Relaxed structures: AuAg2In3

A uniaxial stress strained AuAg2In3 along [100]. Positive strain is tensile. Indices refer to the conventional cell of the ordered crystal (Amm2). On the hexagonal axes of the simpler crystal in which Ag and Au aren't told apart, [100] is of the type <0001>. The atoms and the rest of the lattice relaxed, so that the only stress is the imposed one.

AuAg2In3 (Amm2), -2% uniaxial strain along [100], relaxed in LDA (VASP):
{"group": "Amm2", "cell": {"a": 4.318, "b": 3.317, "c": 16.236}, "sites": [["Ag", "2b", 0.5, 0, 0.1115], ["Ag", "2b", 0.5, 0, 0.7742], ["Au", "2b", 0.5, 0, 0.4445], ["In", "2a", 0, 0, 0.2232], ["In", "2a", 0, 0, 0.5567], ["In", "2a", 0, 0, 0.8899]]}

AuAg2In3 (Amm2), -1% uniaxial strain along [100], relaxed in LDA (VASP):
{"group": "Amm2", "cell": {"a": 4.362, "b": 3.296, "c": 16.158}, "sites": [["Ag", "2b", 0.5, 0, 0.1117], ["Ag", "2b", 0.5, 0, 0.7743], ["Au", "2b", 0.5, 0, 0.4448], ["In", "2a", 0, 0, 0.223], ["In", "2a", 0, 0, 0.5566], ["In", "2a", 0, 0, 0.8897]]}

AuAg2In3 (Amm2), +1% uniaxial strain along [100], relaxed in LDA (VASP):
{"group": "Amm2", "cell": {"a": 4.45, "b": 3.262, "c": 16.003}, "sites": [["Ag", "2b", 0.5, 0, 0.1119], ["Ag", "2b", 0.5, 0, 0.7746], ["Au", "2b", 0.5, 0, 0.4451], ["In", "2a", 0, 0, 0.2228], ["In", "2a", 0, 0, 0.5562], ["In", "2a", 0, 0, 0.8894]]}

AuAg2In3 (Amm2), +2% uniaxial strain along [100], relaxed in LDA (VASP):
{"group": "Amm2", "cell": {"a": 4.494, "b": 3.246, "c": 15.933}, "sites": [["Ag", "2b", 0.5, 0, 0.112], ["Ag", "2b", 0.5, 0, 0.7747], ["Au", "2b", 0.5, 0, 0.4452], ["In", "2a", 0, 0, 0.2227], ["In", "2a", 0, 0, 0.5561], ["In", "2a", 0, 0, 0.8893]]}

AuAg2In3 (Amm2), +2% uniaxial strain along [100], other dimensions held, relaxed in LDA (VASP):
{"group": "Amm2", "cell": {"a": 4.494, "b": 3.277, "c": 16.079}, "sites": [["Ag", "2b", 0.5, 0, 0.1121], ["Ag", "2b", 0.5, 0, 0.7745], ["Au", "2b", 0.5, 0, 0.4455], ["In", "2a", 0, 0, 0.2226], ["In", "2a", 0, 0, 0.5559], ["In", "2a", 0, 0, 0.8893]]}
